Computed properties of CaScSi (P4/nmm)

This crystal was modelled from CaMnSi (P4/nmm) by replacing Mn by Sc.

Structure relaxed by PBEsol in the program GPAW. Relaxed separately: the machine-learned potential MACE-MPA-0.

Computing times, on virtual CPUs of a shared server
Method | k-points | One run
PBEsol (GPAW) | 10×10×5 | 20 min on 2 CPUs
r2SCAN (VASP) | 10×10×5 | not given
MACE-MPA-0 | n/a | under 1 s on 1 CPU
One run is the wall time to compute the 6-atom cell from scratch, at fixed geometry with those k-points, plus any analysis of its bands, orbitals and charges, which differs between methods.

The density of states is a broadened average over interpolated bands, and can be 20% or more from the value at the Fermi level itself.

Property | PBEsol | MACE-MPA-0
Formation energy (eV/atom) | −0.532 | −0.507
Volume per atom (Å³) | 24.05 | 24.23
Bulk modulus (GPa) | n/a | 46
Density of states at E_F (states/eV per atom) | 1.16 | n/a

It has no band gap in PBEsol, and the states at the Fermi level are mainly Sc d.

At 0 K, MACE-MPA-0 finds no imaginary vibration in a supercell of 24 atoms.

The crystal is tetragonal (P4/nmm). Its primitive cell in POSCAR format:
CaScSi
1.0
4.4422 0 0
0 4.4422 0
0 0 7.3131
Si Ca Sc
2 2 2
Direct
0 0.5 0.7754
0.5 0 0.2246
0 0.5 0.3544
0.5 0 0.6456
0.5 0.5 0
0 0 0